Relaxed structures: HfTi4N5

Films of HfTi4N5 with (001) faces were cut to different thicknesses. Each has the bulk's composition, and bare surfaces. Indices refer to the conventional cell of the ordered crystal (Immm). On the cubic axes of the simpler crystal in which Ti and Hf aren't told apart, (001) is of the type {110}. The in-plane lattice was held at the bulk's, and all atoms relaxed.

The (001) surface of HfTi4N5 (Immm), 7.6 Å film, relaxed in PBE (GPAW):
10
Lattice="4.3275 0 0 0 3.0561 0 0 0 19.1802" pbc="T T F"
N 2.164 0 6.552
Ti 0 0 6.677
Ti 2.164 1.528 7.858
N 0 1.528 7.964
Hf 0 0 9.59
N 2.164 0 9.59
N 0 1.528 11.216
Ti 2.164 1.528 11.322
Ti 0 0 12.503
N 2.164 0 12.629

The (001) surface of HfTi4N5 (Immm), 15.3 Å film, relaxed in PBE (GPAW):
20
Lattice="4.3275 0 0 0 3.0561 0 0 0 26.8152" pbc="T T F"
N 2.164 0 6.539
Ti 0 0 6.654
Ti 2.164 1.528 7.849
N 0 1.528 7.962
Hf 0 0 9.568
N 2.164 0 9.604
N 0 1.528 11.18
Ti 2.164 1.528 11.196
N 2.164 0 12.647
Ti 0 0 12.698
Ti 2.164 1.528 14.117
N 0 1.528 14.168
Ti 0 0 15.619
N 2.164 0 15.636
N 0 1.528 17.211
Hf 2.164 1.528 17.247
N 2.164 0 18.854
Ti 0 0 18.966
Ti 2.164 1.528 20.161
N 0 1.528 20.276

The (001) surface of HfTi4N5 (Immm), 22.9 Å film, relaxed in PBE (GPAW):
30
Lattice="4.3275 0 0 0 3.0561 0 0 0 34.4503" pbc="T T F"
N 2.164 0 6.539
Ti 0 0 6.655
Ti 2.164 1.528 7.848
N 0 1.528 7.96
Hf 0 0 9.569
N 2.164 0 9.601
N 0 1.528 11.18
Ti 2.164 1.528 11.2
N 2.164 0 12.643
Ti 0 0 12.688
Ti 2.164 1.528 14.115
N 0 1.528 14.162
Ti 0 0 15.634
N 2.164 0 15.634
N 0 1.528 17.225
Hf 2.164 1.528 17.225
Ti 0 0 18.816
N 2.164 0 18.816
N 0 1.528 20.288
Ti 2.164 1.528 20.335
Ti 0 0 21.762
N 2.164 0 21.807
N 0 1.528 23.27
Ti 2.164 1.528 23.251
N 2.164 0 24.849
Hf 0 0 24.881
N 0 1.528 26.49
Ti 2.164 1.528 26.603
Ti 0 0 27.795
N 2.164 0 27.912
